Relaxed structures: SnGe

Films of SnGe with (010) faces were cut to different thicknesses. Hydrogen caps every broken bond. The in-plane lattice was held at the bulk's, and all atoms relaxed.

The (010) surface of SnGe (P21/m), 4.4 Å film, hydrogen-capped, relaxed in PBE:
24
Lattice="10.7466 0.0011 0 -0.0147 7.6278 0 0 0 18.0564" pbc="T T F"
H 10.579 0.003 6.47
H 3.381 2.671 6.472
H 7.387 1.123 6.616
H 3.654 6.302 6.659
H 10.73 3.618 6.789
H 7.342 5.143 6.793
Sn 3.932 1.894 7.925
Sn 0.44 6.889 7.913
Ge 3.086 7.001 7.927
Sn 6.771 1.95 8.016
Ge 7.801 4.4 8.081
Ge 10.273 4.398 8.055
Ge 0.459 3.231 10.002
Ge 2.931 3.229 9.975
Sn 3.961 5.679 10.041
Ge 7.646 0.628 10.129
Sn 10.292 0.74 10.143
Sn 6.8 5.735 10.131
H 3.39 2.486 11.264
H 0.001 4.011 11.268
H 7.078 1.327 11.397
H 3.345 6.506 11.441
H 7.351 4.958 11.585
H 0.153 7.626 11.587

The (010) surface of SnGe (P21/m), 6.6 Å film, hydrogen-capped, relaxed in PBE:
30
Lattice="10.7466 0.0011 0 -0.0147 7.6278 0 0 0 20.2556" pbc="T T F"
H 10.599 7.575 6.397
H 7.287 1.152 6.565
H 3.266 2.725 6.556
H 7.402 5.172 6.732
H 3.704 6.345 6.723
H 0.038 3.565 6.879
Sn 0.44 6.889 7.884
Sn 3.878 1.952 7.991
Sn 6.729 1.992 7.984
Ge 7.806 4.428 8.04
Ge 3.087 7.032 7.979
Ge 10.286 4.393 8.103
Ge 7.602 0.688 10.128
Sn 10.266 0.732 10.128
Ge 2.921 3.236 10.128
Ge 0.411 3.263 10.128
Sn 3.952 5.722 10.128
Sn 6.821 5.75 10.128
Ge 7.806 4.428 12.215
Ge 10.286 4.393 12.153
Sn 3.878 1.952 12.265
Sn 6.729 1.992 12.272
Ge 3.087 7.032 12.277
Sn 0.44 6.889 12.372
H 0.038 3.565 13.376
H 7.402 5.172 13.523
H 3.704 6.345 13.532
H 7.287 1.152 13.69
H 3.266 2.725 13.7
H 10.599 7.575 13.859

The (010) surface of SnGe (P21/m), 8.8 Å film, hydrogen-capped, relaxed in PBE:
36
Lattice="10.7466 0.0011 0 -0.0147 7.6278 0 0 0 22.4548" pbc="T T F"
H 10.631 7.506 6.342
H 3.273 2.698 6.548
H 7.29 1.123 6.579
H 3.734 6.323 6.717
H 7.425 5.149 6.757
H 0.075 3.514 6.952
Sn 0.461 6.865 7.855
Sn 3.88 1.929 7.989
Sn 6.731 1.964 7.999
Ge 3.108 7.002 7.973
Ge 7.829 4.393 8.06
Ge 10.305 4.375 8.148
Ge 7.615 0.654 10.141
Sn 10.28 0.718 10.091
Ge 2.935 3.203 10.141
Sn 3.968 5.691 10.132
Ge 0.42 3.254 10.19
Sn 6.843 5.704 10.155
Sn 3.889 1.924 12.3
Sn 6.764 1.938 12.323
Ge 7.797 4.426 12.313
Ge 10.312 4.375 12.264
Ge 3.117 6.975 12.314
Sn 0.452 6.911 12.364
Ge 0.427 3.254 14.307
Ge 2.903 3.236 14.395
Ge 7.624 0.627 14.482
Sn 4.001 5.665 14.456
Sn 6.852 5.7 14.466
Sn 10.271 0.764 14.6
H 10.656 4.115 15.503
H 6.997 1.306 15.738
H 3.307 2.48 15.697
H 7.459 4.931 15.907
H 3.442 6.506 15.876
H 0.101 0.123 16.112
